Computed properties of PbGeSb2TeSe4 (Cm)

PbGeSb2TeSe4 was derived from SnGeSb2Te5 (Cm; itself made from Ge2Sb2Te5 by substitution) by replacing 80% of the Te by Se in an ordered pattern, then replacing Sn by Pb.

How was it computed?
We optimised the atoms and lattice with plane-wave r2SCAN in VASP, keeping the symmetry. We then ran the hybrid HSE06@PBE (GPAW) on the result. For comparison we relaxed it with the machine-learned potential PET-OMat-S.

Computing times, on virtual CPUs of a shared server
Method | k-points | One run
r2SCAN (VASP) | 6×6×5 | not given
r2SCAN (GPAW) | 6×6×5 | 12 min on 8 CPUs
revTPSS (VASP) | 6×6×5 | not given
HSE06@PBE (GPAW) | 4×4×3 | 12 min on 4 CPUs
PET-OMat-S | n/a | under 1 s on 1 CPU
One run is the wall time to compute the 9-atom cell from scratch, at fixed geometry with those k-points, plus any analysis of its bands, orbitals and charges, which differs between methods.

A machine-learned potential finds that this structure, once disturbed, distorts and gains at least 11 meV per atom. The HSE06@PBE k-mesh misses a band edge, which was reached by a step of 0.28 eV along the r2SCAN bands. Spin-orbit coupling is left out of the properties listed below, though the crystal holds Pb and Te.

Where are the atoms?
data_PbGeSb2TeSe4
_symmetry_space_group_name_H-M 'Cm'
_symmetry_Int_Tables_number 8
_cell_length_a 13.367
_cell_length_b 5.963
_cell_length_c 9.496
_cell_angle_alpha 90
_cell_angle_beta 134.28
_cell_angle_gamma 90
loop_
_atom_site_label
_atom_site_fract_x
_atom_site_fract_y
_atom_site_fract_z
Ge1 0.0872 0 0.8161
Pb1 0.4801 0 0.9879
Sb1 0.673 0 0.5606
Sb2 0.3177 0 0.4309
Te1 0.8171 0 0.4137
Se1 0.417 0 0.2304
Se2 0.0191 0 0.9977
Se3 0.5872 0 0.7789
Se4 0.2016 0 0.5838

What does the calculation predict?
Band gap (eV): r2SCAN gives 0.24, HSE06@PBE gives 0.43
Formation energy (eV/atom): r2SCAN gives −0.259, PET-OMat-S gives −0.245
Volume per atom (Å³): r2SCAN gives 30.10, PET-OMat-S gives 30.31

What is known of its stability?
At 0 K, PET-OMat-S finds it unstable, with imaginary vibration at the zone centre (down to 84i cm⁻¹).